Crystal record: Pb2Te5 (C2/m)

This crystal was derived from Sn2Te5 (C2/m) by replacing Sn by Pb.

The geometry is from r2SCAN (VASP, 500 eV cutoff) under symmetry constraints. Single-point runs followed with the hybrid HSE06 (VASP) and HLE17 (VASP). Values from PBEsol (VASP) follow a separate relaxation.

Computing times, on virtual CPUs of a shared Intel Xeon server
Method | k-points | One run
r2SCAN (VASP) | 9×9×9 | not given
r2SCAN (GPAW) | 9×9×9 | 20 min on 8 CPUs
PBEsol (VASP) | 9×9×9 | not given
LAK (VASP) | 9×9×9 | not given
HLE17 (VASP) | 9×9×9 | not given
HSE06 (VASP) | 5×5×5 | not given
One run is the wall time to compute the 7-atom cell from scratch, at fixed geometry with those k-points, plus any analysis of its bands, orbitals and charges, which differs between methods.

A machine-learned potential finds that this structure, once disturbed, distorts and gains at least 50 meV per atom. Spin-orbit coupling is left out of the properties listed below, though the crystal holds Pb and Te. HLE17 is the meta-GGA TPSS with its exchange raised by a quarter and its correlation halved, for band gaps. The density of states is a broadened average over interpolated bands, and can be 20% or more from the value at the Fermi level itself.

The crystal is monoclinic (C2/m). Its primitive cell in extended XYZ format, in Å:
7
Lattice="0 -4.3968 0 -7.4148 2.1984 0.0052 -1.8972 2.1984 -8.2317" pbc="T T T"
Pb -7.245 0 -2.919
Pb -2.067 0 -5.308
Te 0 0 0
Te -3.368 -2.198 -3.571
Te -5.944 2.198 -4.656
Te -3.946 0 -7.552
Te -5.366 0 -0.674

Property | Method and value
Band gap (eV) | r2SCAN gives 0.59, HSE06 gives 0.84, PBEsol gives 0.00, HLE17 gives 0.67
Formation energy (eV/atom) | r2SCAN gives −0.170, PBEsol gives −0.082
Volume per atom (Å³) | r2SCAN gives 38.34, PBEsol gives 34.04
Density of states at E_F (states/eV per atom) | PBEsol gives 0.14

In r2SCAN the gap is indirect; the valence edge is mainly Te p; the conduction edge is mainly Te p. Local-orbital WC in the program SIESTA disagrees on the density of states at E_F, giving 0.40 states/eV per atom. The machine-learned potential PET-MAD-S 1.6 has no result, as its cell changes shape by over a third as it relaxes.